Relaxed structures: NaMnAs

Biaxial strain was applied to NaMnAs in the (110) plane. Positive strain is tensile. The atoms and the rest of the lattice relaxed, so that the only stress is the imposed one.

NaMnAs (P4/nmm), spin-polarized, relaxed in PBEsol (VASP):
{"group": "P4/nmm", "origin": 2, "cell": {"a": 4.029, "c": 7.026}, "sites": [["As", "2c", 0.25, 0.25, 0.7941], ["Mn", "2a", 0.25, 0.75, 0], ["Na", "2c", 0.25, 0.25, 0.3539]]}

NaMnAs (P4/nmm), spin-polarized, relaxed in LDA (CP2K):
{"group": "P4/nmm", "origin": 2, "cell": {"a": 3.976, "c": 6.909}, "sites": [["As", "2c", 0.25, 0.25, 0.789], ["Mn", "2a", 0.25, 0.75, 0], ["Na", "2c", 0.25, 0.25, 0.3562]]}

NaMnAs (P4/nmm), -2.4% biaxial strain in the (110) plane, spin-polarized, relaxed in PBEsol (VASP):
{"group": "Cmme", "cell": {"a": 5.561, "b": 5.767, "c": 6.857}, "sites": [["As", "4g", 0, 0.25, 0.2094], ["Mn", "4a", 0.25, 0, 0], ["Na", "4g", 0, 0.25, 0.6446]]}

NaMnAs (P4/nmm), -2.4% biaxial strain in the (110) plane, spin-polarized, relaxed in LDA (CP2K):
{"group": "Cmme", "cell": {"a": 5.488, "b": 5.693, "c": 6.741}, "sites": [["As", "4g", 0, 0.25, 0.2147], ["Mn", "4a", 0.25, 0, 0], ["Na", "4g", 0, 0.25, 0.6434]]}

NaMnAs (P4/nmm), -1.2% biaxial strain in the (110) plane, spin-polarized, relaxed in PBEsol (VASP):
{"group": "Cmme", "cell": {"a": 5.63, "b": 5.731, "c": 6.941}, "sites": [["As", "4g", 0, 0.25, 0.2077], ["Mn", "4a", 0.25, 0, 0], ["Na", "4g", 0, 0.25, 0.6452]]}

NaMnAs (P4/nmm), -1.2% biaxial strain in the (110) plane, spin-polarized, relaxed in LDA (CP2K):
{"group": "Cmme", "cell": {"a": 5.555, "b": 5.657, "c": 6.824}, "sites": [["As", "4g", 0, 0.25, 0.2129], ["Mn", "4a", 0.25, 0, 0], ["Na", "4g", 0, 0.25, 0.6435]]}

NaMnAs (P4/nmm), +1.2% biaxial strain in the (110) plane, spin-polarized, relaxed in PBEsol (VASP):
{"group": "Cmme", "cell": {"a": 5.667, "b": 5.766, "c": 7.11}, "sites": [["As", "4g", 0, 0.25, 0.7962], ["Mn", "4a", 0.25, 0, 0], ["Na", "4g", 0, 0.25, 0.3525]]}

NaMnAs (P4/nmm), +1.2% biaxial strain in the (110) plane, spin-polarized, relaxed in LDA (CP2K):
{"group": "Cmme", "cell": {"a": 5.595, "b": 5.69, "c": 6.99}, "sites": [["As", "4g", 0, 0.25, 0.7911], ["Mn", "4a", 0.25, 0, 0], ["Na", "4g", 0, 0.25, 0.3538]]}

NaMnAs (P4/nmm), +2.4% biaxial strain in the (110) plane, spin-polarized, relaxed in PBEsol (VASP):
{"group": "Cmme", "cell": {"a": 5.639, "b": 5.835, "c": 7.194}, "sites": [["As", "4g", 0, 0.25, 0.7984], ["Mn", "4a", 0.25, 0, 0], ["Na", "4g", 0, 0.25, 0.351]]}

NaMnAs (P4/nmm), +2.4% biaxial strain in the (110) plane, spin-polarized, relaxed in LDA (CP2K):
{"group": "Cmme", "cell": {"a": 5.561, "b": 5.758, "c": 7.073}, "sites": [["As", "4g", 0, 0.25, 0.7931], ["Mn", "4a", 0.25, 0, 0], ["Na", "4g", 0, 0.25, 0.3558]]}

NaMnAs (P4/nmm), +2.4% biaxial strain in the (110) plane, other dimensions held, spin-polarized, relaxed in PBEsol (VASP):
{"group": "Cmme", "cell": {"a": 5.698, "b": 5.835, "c": 7.194}, "sites": [["As", "4g", 0, 0.25, 0.7992], ["Mn", "4a", 0.25, 0, 0], ["Na", "4g", 0, 0.25, 0.3502]]}

NaMnAs (P4/nmm), +2.4% biaxial strain in the (110) plane, other dimensions held, spin-polarized, relaxed in LDA (CP2K):
{"group": "Cmme", "cell": {"a": 5.623, "b": 5.758, "c": 7.073}, "sites": [["As", "4g", 0, 0.25, 0.7941], ["Mn", "4a", 0.25, 0, 0], ["Na", "4g", 0, 0.25, 0.3559]]}
